Relaxed structures: NiMoO4

The amount of Li in NiMoO4 was varied, by putting it in place of one Ni atom in cells of 48 and 24 atoms. In each cell the atoms and the lattice relaxed.

Li substituting for Ni in NiMoO4 (P2/c), 12.5% Li, spin-polarized, not the ground state, relaxed in r2SCAN:
{"group": "C2", "cell": {"a": 13.229, "b": 11.31, "c": 9.126, "beta": 132.84}, "sites": [["Li", "2a", 0, 0.4648, 0], ["Mo", "4c", 0.0002, 0.2187, 0.2476], ["Mo", "4c", 0.0014, 0.7179, 0.7485], ["Mo", "4c", 0.2491, 0.5303, 0.4976], ["Mo", "4c", 0.2495, 0.5319, 0.002], ["Ni", "2a", 0, 0.9546, 0], ["Ni", "2b", 0, 0.4532, 0.5], ["Ni", "2b", 0, 0.9539, 0.5], ["Ni", "4c", 0.2474, 0.2974, 0.2482], ["Ni", "4c", 0.25, 0.2954, 0.75], ["O", "4c", 0.079, 0.8145, 0.9588], ["O", "4c", 0.0796, 0.3143, 0.4608], ["O", "4c", 0.0796, 0.8155, 0.4606], ["O", "4c", 0.0811, 0.3117, 0.9595], ["O", "4c", 0.0889, 0.5703, 0.45], ["O", "4c", 0.0895, 0.0698, 0.9494], ["O", "4c", 0.0924, 0.0689, 0.4542], ["O", "4c", 0.0951, 0.5737, 0.9523], ["O", "4c", 0.1582, 0.1801, 0.2959], ["O", "4c", 0.1587, 0.6789, 0.2992], ["O", "4c", 0.1594, 0.1784, 0.7979], ["O", "4c", 0.1595, 0.682, 0.7943], ["O", "4c", 0.17, 0.936, 0.287], ["O", "4c", 0.1705, 0.436, 0.7901], ["O", "4c", 0.1706, 0.9339, 0.7897], ["O", "4c", 0.1745, 0.4311, 0.2995]]}

Li substituting for Ni in NiMoO4 (P2/c), 12.5% Li, spin-polarized, not the ground state, relaxed in PBEsol:
{"group": "C2", "cell": {"a": 13.166, "b": 11.212, "c": 9.017, "beta": 132.62}, "sites": [["Li", "2a", 0, 0.4625, 0], ["Mo", "4c", 0.0001, 0.2171, 0.2481], ["Mo", "4c", 0.0015, 0.7159, 0.7489], ["Mo", "4c", 0.2497, 0.5322, 0.4987], ["Mo", "4c", 0.2498, 0.0339, 0.9986], ["Ni", "2a", 0, 0.952, 0], ["Ni", "2b", 0, 0.4515, 0.5], ["Ni", "2b", 0, 0.9516, 0.5], ["Ni", "4c", 0.248, 0.2991, 0.2489], ["Ni", "4c", 0.2499, 0.7971, 0.2496], ["O", "4c", 0.0798, 0.8156, 0.9611], ["O", "4c", 0.0806, 0.3152, 0.4632], ["O", "4c", 0.0808, 0.8158, 0.464], ["O", "4c", 0.0833, 0.3107, 0.9636], ["O", "4c", 0.0877, 0.5698, 0.4503], ["O", "4c", 0.0878, 0.069, 0.9499], ["O", "4c", 0.0896, 0.0681, 0.4523], ["O", "4c", 0.0935, 0.5742, 0.9505], ["O", "4c", 0.1602, 0.1807, 0.2972], ["O", "4c", 0.1606, 0.6801, 0.2993], ["O", "4c", 0.1608, 0.1787, 0.7975], ["O", "4c", 0.1621, 0.6833, 0.7952], ["O", "4c", 0.1689, 0.9354, 0.2841], ["O", "4c", 0.1694, 0.4352, 0.787], ["O", "4c", 0.1696, 0.9339, 0.7876], ["O", "4c", 0.1754, 0.4301, 0.2994]]}

Li substituting for Ni in NiMoO4 (P2/c), 25% Li, spin-polarized, not the ground state, relaxed in r2SCAN:
24
Lattice="-4.5019 0 -4.8457 4.6143 0 -4.8313 -4.5581 -5.6538 -0.0072" pbc="T T T"
Mo -2.181 -3.924 -8.471
Ni 0.094 -0.88 -8.451
O -3.361 -5.012 -7.743
O -3.216 -2.214 -7.581
O -1.189 -3.467 -6.912
O -1.021 -0.743 -6.851
Li -4.488 -4.613 -6.055
Mo -2.206 -1.772 -6.05
O -3.426 -0.669 -5.274
O 1.33 -3.467 -5.184
O 1.161 -0.743 -5.245
O -3.185 -3.403 -5.135
O -5.76 -2.214 -4.529
O -1.18 -2.188 -4.503
O -5.615 -5.012 -4.367
O -1.027 -4.983 -4.413
Mo -2.237 -3.876 -3.632
Ni 0.046 -0.88 -3.646
O -3.447 -4.983 -2.852
O -3.293 -2.188 -2.762
O -1.289 -3.403 -2.13
O -1.048 -0.669 -1.99
Ni -4.544 -4.769 -1.217
Mo -2.267 -1.772 -1.215

Li substituting for Ni in NiMoO4 (P2/c), 25% Li, spin-polarized, not the ground state, relaxed in PBEsol:
24
Lattice="-4.4617 0 -4.8458 4.5638 0 -4.8228 -4.5128 -5.602 -0.0115" pbc="T T T"
Mo -2.167 -3.866 -8.466
Ni 0.085 -0.854 -8.45
O -3.348 -4.976 -7.749
O -3.206 -2.185 -7.596
O -1.177 -3.443 -6.89
O -1.001 -0.738 -6.864
Li -4.449 -4.608 -6.054
Mo -2.187 -1.772 -6.048
O -3.411 -0.655 -5.269
O 1.305 -3.443 -5.196
O 1.129 -0.738 -5.221
O -3.163 -3.371 -5.149
O -5.692 -2.185 -4.513
O -1.164 -2.156 -4.483
O -5.55 -4.976 -4.36
O -1.011 -4.941 -4.417
Mo -2.218 -3.821 -3.631
Ni 0.043 -0.854 -3.636
O -3.425 -4.941 -2.845
O -3.272 -2.156 -2.78
O -1.273 -3.371 -2.114
O -1.025 -0.655 -1.994
Ni -4.5 -4.746 -1.22
Mo -2.249 -1.772 -1.215
